Relaxed structures: Rh2CoNiAl4

One point defect at a time was put into Rh2CoNiAl4: Al vacancy; Al-on-Co antisite. The perfect cell has 32 atoms. Its lattice was held, and the atoms relaxed.

A neutral Al vacancy in Rh2CoNiAl4 (P4/mmm), 32-atom cell, spin-polarized, relaxed in PBEsol (VASP):
{"group": "Imm2", "cell": {"a": 8.241, "b": 11.711, "c": 8.241}, "sites": [["Al", "2a", 0, 0, 0.2465], ["Al", "2a", 0, 0, 0.7536], ["Al", "2b", 0, 0.5, 0.2466], ["Al", "4c", 0.2393, 0.5, 0.9956], ["Al", "4c", 0.249, 0.5, 0.5032], ["Al", "4d", 0, 0.2477, 0.2472], ["Al", "4d", 0, 0.2537, 0.7535], ["Al", "8e", 0.2469, 0.2501, 0], ["Co", "4d", 0, 0.1239, 0.9986], ["Co", "4d", 0, 0.3729, 0.0031], ["Ni", "4d", 0, 0.1233, 0.5016], ["Ni", "4d", 0, 0.374, 0.4984], ["Rh", "8e", 0.2488, 0.3751, 0.7496], ["Rh", "8e", 0.2491, 0.1246, 0.7501]]}

A neutral Al-on-Co antisite in Rh2CoNiAl4 (P4/mmm), 32-atom cell, spin-polarized, relaxed in PBEsol (VASP):
{"group": "I4/mmm", "cell": {"a": 8.241, "c": 11.711}, "sites": [["Al", "2a", 0, 0, 0], ["Al", "16n", 0, 0.2447, 0.3762], ["Al", "16n", 0, 0.2597, 0.1296], ["Co", "2b", 0, 0, 0.5], ["Co", "4e", 0, 0, 0.2453], ["Ni", "4c", 0, 0.5, 0], ["Ni", "4d", 0, 0.5, 0.25], ["Rh", "8f", 0.25, 0.25, 0.25], ["Rh", "8h", 0.2468, 0.2468, 0]]}
